Relaxed structures: Ba2Ir3O9

In Ba2Ir3O9, one Ba atom in 4 was replaced by Sr or La. All runs used one cell of 28 atoms, in which the atoms and the lattice relaxed.

Ba2Ir3O9 (I23), relaxed in BEEF-vdW (VASP):
{"group": "I23", "cell": {"a": 9.581}, "sites": [["Ba", "8c", 0.1906, 0.1906, 0.8094], ["Ir", "12e", 0, 0.1564, 0.5], ["O", "12d", 0, 0, 0.3588], ["O", "24f", 0.0156, 0.2938, 0.3425]]}

Ba2Ir3O9 (I23), relaxed in r2SCAN+SOC (our DFT code):
{"group": "I23", "cell": {"a": 9.456}, "sites": [["Ba", "8c", 0.1892, 0.1892, 0.8108], ["Ir", "12e", 0, 0.1557, 0.5], ["O", "12d", 0, 0, 0.359], ["O", "24f", 0.0159, 0.2939, 0.3433]]}

Sr substituting for Ba in Ba2Ir3O9 (I23), 1 in 4, relaxed in r2SCAN (our DFT code):
{"group": "R3", "cell": {"a": 13.299, "c": 8.185}, "sites": [["Ba", "9b", 0.0814, 0.5409, 0.5404], ["Ir", "9b", 0.0531, 0.4484, 0.102], ["Ir", "9b", 0.1149, 0.7289, 0.2284], ["O", "9b", 0.0061, 0.6835, 0.0428], ["O", "9b", 0.0263, 0.3336, 0.6407], ["O", "9b", 0.0763, 0.8763, 0.5639], ["O", "9b", 0.0942, 0.547, 0.9044], ["O", "9b", 0.201, 0.4488, 0.0809], ["O", "9b", 0.2139, 0.4281, 0.427], ["Sr", "3a", 0, 0, 0.409]]}

Sr substituting for Ba in Ba2Ir3O9 (I23), 1 in 4, relaxed in PBEsol (our DFT code):
{"group": "R3", "cell": {"a": 13.25, "c": 8.146}, "sites": [["Ba", "9b", 0.0782, 0.5393, 0.539], ["Ir", "9b", 0.0529, 0.4484, 0.1018], ["Ir", "9b", 0.1152, 0.7291, 0.2286], ["O", "9b", 0.0064, 0.6839, 0.0429], ["O", "9b", 0.027, 0.3341, 0.6407], ["O", "9b", 0.0762, 0.8762, 0.5647], ["O", "9b", 0.0943, 0.5469, 0.9031], ["O", "9b", 0.2011, 0.4494, 0.0802], ["O", "9b", 0.2141, 0.4288, 0.4278], ["Sr", "3a", 0, 0, 0.4135]]}

Sr substituting for Ba in Ba2Ir3O9 (I23), 1 in 4, relaxed in BEEF-vdW (VASP):
{"group": "R3", "cell": {"a": 13.489, "c": 8.299}, "sites": [["Ba", "9b", 0.0796, 0.5401, 0.5395], ["Ir", "9b", 0.053, 0.4484, 0.102], ["Ir", "9b", 0.1149, 0.7289, 0.2284], ["O", "9b", 0.0054, 0.6843, 0.0426], ["O", "9b", 0.0276, 0.3347, 0.6419], ["O", "9b", 0.0761, 0.8771, 0.5649], ["O", "9b", 0.0943, 0.5471, 0.9041], ["O", "9b", 0.2014, 0.4489, 0.0791], ["O", "9b", 0.214, 0.4282, 0.4272], ["Sr", "3a", 0, 0, 0.4106]]}

Sr substituting for Ba in Ba2Ir3O9 (I23), 1 in 4, relaxed in r2SCAN+SOC (our DFT code):
{"group": "R3", "cell": {"a": 13.302, "c": 8.19}, "sites": [["Ba", "9b", 0.082, 0.5412, 0.5406], ["Ir", "9b", 0.053, 0.4485, 0.1019], ["Ir", "9b", 0.115, 0.7291, 0.2285], ["O", "9b", 0.005, 0.684, 0.0433], ["O", "9b", 0.0278, 0.3343, 0.6421], ["O", "9b", 0.0757, 0.8772, 0.5642], ["O", "9b", 0.094, 0.547, 0.9048], ["O", "9b", 0.2011, 0.4486, 0.0788], ["O", "9b", 0.2137, 0.4277, 0.4265], ["Sr", "3a", 0, 0, 0.4078]]}

Sr substituting for Ba in Ba2Ir3O9 (I23), 1 in 4, relaxed in HSE06 (our DFT code):
{"group": "R3", "cell": {"a": 13.247, "c": 8.13}, "sites": [["Ba", "9b", 0.0817, 0.5412, 0.5402], ["Ir", "9b", 0.0531, 0.4482, 0.1021], ["Ir", "9b", 0.1148, 0.7286, 0.2282], ["O", "9b", 0.0057, 0.6837, 0.0412], ["O", "9b", 0.0263, 0.3344, 0.6416], ["O", "9b", 0.0774, 0.8774, 0.5645], ["O", "9b", 0.0926, 0.5456, 0.9052], ["O", "9b", 0.2026, 0.4496, 0.081], ["O", "9b", 0.2136, 0.7863, 0.4259], ["Sr", "3a", 0, 0, 0.4103]]}

La substituting for Ba in Ba2Ir3O9 (I23), 1 in 4, relaxed in r2SCAN (our DFT code):
{"group": "R3", "cell": {"a": 13.216, "c": 8.216}, "sites": [["Ba", "9b", 0.0825, 0.5423, 0.5397], ["Ir", "9b", 0.0529, 0.4478, 0.1011], ["Ir", "9b", 0.1139, 0.7282, 0.23], ["La", "3a", 0, 0, 0.4098], ["O", "9b", 0.0048, 0.6842, 0.0452], ["O", "9b", 0.0271, 0.3345, 0.6393], ["O", "9b", 0.0747, 0.8822, 0.5635], ["O", "9b", 0.0975, 0.5487, 0.9057], ["O", "9b", 0.2048, 0.4523, 0.0787], ["O", "9b", 0.2145, 0.785, 0.4268]]}

La substituting for Ba in Ba2Ir3O9 (I23), 1 in 4, relaxed in PBEsol (our DFT code):
{"group": "R3", "cell": {"a": 13.145, "c": 8.188}, "sites": [["Ba", "9b", 0.08, 0.5411, 0.538], ["Ir", "9b", 0.0528, 0.448, 0.1011], ["Ir", "9b", 0.1141, 0.7285, 0.2303], ["La", "3a", 0, 0, 0.4116], ["O", "9b", 0.0051, 0.6848, 0.0452], ["O", "9b", 0.0276, 0.3348, 0.6393], ["O", "9b", 0.0742, 0.8821, 0.5641], ["O", "9b", 0.0983, 0.5493, 0.905], ["O", "9b", 0.2047, 0.4525, 0.0785], ["O", "9b", 0.2149, 0.7846, 0.428]]}

La substituting for Ba in Ba2Ir3O9 (I23), 1 in 4, relaxed in BEEF-vdW (VASP):
{"group": "R3", "cell": {"a": 13.406, "c": 8.327}, "sites": [["Ba", "9b", 0.0806, 0.5413, 0.5388], ["Ir", "9b", 0.0529, 0.4477, 0.1009], ["Ir", "9b", 0.1141, 0.7282, 0.2298], ["La", "3a", 0, 0, 0.4158], ["O", "9b", 0.0041, 0.6849, 0.0444], ["O", "9b", 0.0286, 0.3356, 0.6409], ["O", "9b", 0.0744, 0.8835, 0.5645], ["O", "9b", 0.0966, 0.5482, 0.9051], ["O", "9b", 0.2056, 0.4531, 0.0767], ["O", "9b", 0.2145, 0.7852, 0.427]]}

La substituting for Ba in Ba2Ir3O9 (I23), 1 in 4, relaxed in r2SCAN+SOC (our DFT code):
{"group": "R3", "cell": {"a": 13.224, "c": 8.22}, "sites": [["Ba", "9b", 0.0829, 0.5423, 0.54], ["Ir", "9b", 0.0528, 0.448, 0.1011], ["Ir", "9b", 0.1142, 0.7286, 0.23], ["La", "3a", 0, 0, 0.4098], ["O", "9b", 0.004, 0.6846, 0.0452], ["O", "9b", 0.0286, 0.335, 0.6411], ["O", "9b", 0.0739, 0.8825, 0.5636], ["O", "9b", 0.0972, 0.5489, 0.9056], ["O", "9b", 0.2044, 0.452, 0.077], ["O", "9b", 0.2144, 0.7854, 0.4266]]}
